Relaxed structures: RbTlI2

In RbTlI2, a fraction x of the Rb atoms was replaced by K. Every composition used one cell of 12 atoms with 3 of these sites, and the atoms and the lattice relaxed.

RbTlI2 (R-3m), relaxed in r2SCAN (VASP):
{"group": "R-3m", "cell": {"a": 5.112, "c": 25.077}, "sites": [["I", "6c", 0, 0, 0.2461], ["Rb", "3a", 0, 0, 0], ["Tl", "3b", 0, 0, 0.5]]}

RbTlI2 (R-3m), relaxed in TPSS (VASP):
{"group": "R-3m", "cell": {"a": 5.19, "c": 25.353}, "sites": [["I", "6c", 0, 0, 0.2454], ["Rb", "3a", 0, 0, 0], ["Tl", "3b", 0, 0, 0.5]]}

KRb2Tl3I6 (C2/m), relaxed in PBEsol (VASP) (doubtful: it relaxed to a cell whose proportions differ from the given one's by over 8%):
{"group": "C2/m", "cell": {"a": 8.634, "b": 14.946, "c": 8.651, "beta": 109.43}, "sites": [["I", "4i", 0.2381, 0, 0.7364], ["I", "8j", 0.2493, 0.1631, 0.2594], ["K", "2a", 0, 0, 0], ["Rb", "4g", 0, 0.3341, 0], ["Tl", "2d", 0, 0.5, 0.5], ["Tl", "4h", 0, 0.1686, 0.5]]}

KRb2Tl3I6 (C2/m), relaxed in TPSS (VASP):
{"group": "C2/m", "cell": {"a": 8.932, "b": 15.465, "c": 8.91, "beta": 109.52}, "sites": [["I", "4i", 0.2386, 0, 0.7381], ["I", "8j", 0.2491, 0.1629, 0.259], ["K", "2a", 0, 0, 0], ["Rb", "4g", 0, 0.3336, 0], ["Tl", "2d", 0, 0.5, 0.5], ["Tl", "4h", 0, 0.1673, 0.5]]}

KRb2Tl3I6 (C2/m), relaxed in HSE06 (VASP):
{"group": "C2/m", "cell": {"a": 8.872, "b": 15.352, "c": 8.865, "beta": 109.51}, "sites": [["I", "4i", 0.2396, 0, 0.7411], ["I", "8j", 0.2483, 0.1629, 0.2564], ["K", "2a", 0, 0, 0], ["Rb", "4g", 0, 0.3336, 0], ["Tl", "2d", 0, 0.5, 0.5], ["Tl", "4h", 0, 0.1672, 0.5]]}

RbK2Tl3I6 (C2/m), relaxed in TPSS (VASP):
{"group": "C2/m", "cell": {"a": 8.866, "b": 15.352, "c": 8.855, "beta": 109.5}, "sites": [["I", "4i", 0.2437, 0.5, 0.2539], ["I", "8j", 0.2439, 0.3296, 0.7428], ["K", "4g", 0, 0.333, 0], ["Rb", "2a", 0, 0, 0], ["Tl", "2d", 0, 0.5, 0.5], ["Tl", "4h", 0, 0.1656, 0.5]]}

KTlI2 (C2/m), relaxed in r2SCAN (VASP):
{"group": "C2/m", "cell": {"a": 8.66, "b": 4.999, "c": 8.703, "beta": 109.37}, "sites": [["I", "4i", 0.2498, 0.5, 0.2493], ["K", "2a", 0, 0, 0], ["Tl", "2d", 0, 0.5, 0.5]]}

KTlI2 (C2/m), relaxed in PBEsol (VASP) (doubtful: it relaxed to a cell whose proportions differ from the given one's by over 8%):
{"group": "C2/m", "cell": {"a": 8.515, "b": 4.915, "c": 8.549, "beta": 109.39}, "sites": [["I", "4i", 0.249, 0, 0.747], ["K", "2a", 0, 0, 0], ["Tl", "2d", 0, 0.5, 0.5]]}

KTlI2 (C2/m), relaxed in TPSS (VASP):
{"group": "C2/m", "cell": {"a": 8.794, "b": 5.078, "c": 8.803, "beta": 109.46}, "sites": [["I", "4i", 0.2493, 0, 0.7478], ["K", "2a", 0, 0, 0], ["Tl", "2d", 0, 0.5, 0.5]]}

KTlI2 (C2/m), relaxed in HSE06 (VASP):
{"group": "C2/m", "cell": {"a": 8.741, "b": 5.044, "c": 8.758, "beta": 109.44}, "sites": [["I", "4i", 0.2499, 0.5, 0.2497], ["K", "2a", 0, 0, 0], ["Tl", "2d", 0, 0.5, 0.5]]}
